Relaxed structures: FeCoPd4Ni10

In FeCoPd4Ni10, every Ni atom was replaced by Si, Mn, Cu or Pt. Each began in the structure of FeCoPd4Ni10, and the atoms and the lattice relaxed within its symmetry.

FeCoPd4Si10 (C2/m), spin-polarized, unstable to distortion according to a learned potential, relaxed in r2SCAN (doubtful):
{"group": "C2/m", "cell": {"a": 5.677, "b": 14.929, "c": 5.674, "beta": 119.74}, "sites": [["Co", "2d", 0, 0.5, 0.5], ["Fe", "2a", 0, 0, 0], ["Pd", "8j", 0.2496, 0.2668, 0.2503], ["Si", "4i", 0.2485, 0.5, 0.2488], ["Si", "8j", 0.1264, 0.1147, 0.3719], ["Si", "8j", 0.1282, 0.3848, 0.8733]]}

FeCoPd4Mn10 (C2/m), spin-polarized, relaxed in r2SCAN (doubtful):
{"group": "C2/m", "cell": {"a": 6.231, "b": 14.758, "c": 5.663, "beta": 117.01}, "sites": [["Co", "2c", 0, 0, 0.5], ["Fe", "2a", 0, 0, 0], ["Mn", "4i", 0.0013, 0.5, 0.2508], ["Mn", "8j", 0.2369, 0.1139, 0.3702], ["Mn", "8j", 0.2371, 0.1136, 0.867], ["Pd", "8j", 0.0011, 0.269, 0.7506]]}

FeCoPd4Cu10 (C2/m), spin-polarized, relaxed in r2SCAN:
{"group": "C2/m", "cell": {"a": 5.668, "b": 15.471, "c": 5.188, "beta": 117.34}, "sites": [["Co", "2c", 0, 0, 0.5], ["Cu", "4i", 0.0045, 0.5, 0.2522], ["Cu", "8j", 0.2483, 0.1147, 0.8739], ["Cu", "8j", 0.2485, 0.1147, 0.374], ["Fe", "2a", 0, 0, 0], ["Pd", "8j", 0.0001, 0.262, 0.75]]}

FeCoPd4Pt10 (C2/m), spin-polarized, unstable to distortion according to a learned potential, relaxed in r2SCAN:
{"group": "C2/m", "cell": {"a": 6.064, "b": 16.453, "c": 5.443, "beta": 116.69}, "sites": [["Co", "2c", 0, 0, 0.5], ["Fe", "2a", 0, 0, 0], ["Pd", "8j", 0.0001, 0.2574, 0.2501], ["Pt", "4i", 0.0029, 0.5, 0.7516], ["Pt", "8j", 0.2461, 0.1167, 0.8721], ["Pt", "8j", 0.2461, 0.1165, 0.3736]]}

FeCoPd4Cu10 (C2/m), held on the lattice of FeCoPd4Ni10, spin-polarized, relaxed in PBEsol:
{"group": "C2/m", "cell": {"a": 5.527, "b": 14.991, "c": 5.102, "beta": 117.31}, "sites": [["Co", "2c", 0, 0, 0.5], ["Cu", "4i", 0.0019, 0.5, 0.2509], ["Cu", "8j", 0.2471, 0.1139, 0.3748], ["Cu", "8j", 0.2472, 0.1139, 0.8736], ["Fe", "2a", 0, 0, 0], ["Pd", "8j", 0.0006, 0.2617, 0.7501]]}

FeCoPd4Cu10 (C2/m), held on the lattice of FeCoPd4Ni10, spin-polarized, relaxed in r2SCAN:
{"group": "C2/m", "cell": {"a": 5.592, "b": 15.023, "c": 5.147, "beta": 117.55}, "sites": [["Co", "2c", 0, 0, 0.5], ["Cu", "4i", 0.0034, 0.5, 0.2509], ["Cu", "8j", 0.2476, 0.114, 0.3764], ["Cu", "8j", 0.2486, 0.1144, 0.8766], ["Fe", "2a", 0, 0, 0], ["Pd", "8j", 0.0002, 0.2619, 0.7498]]}
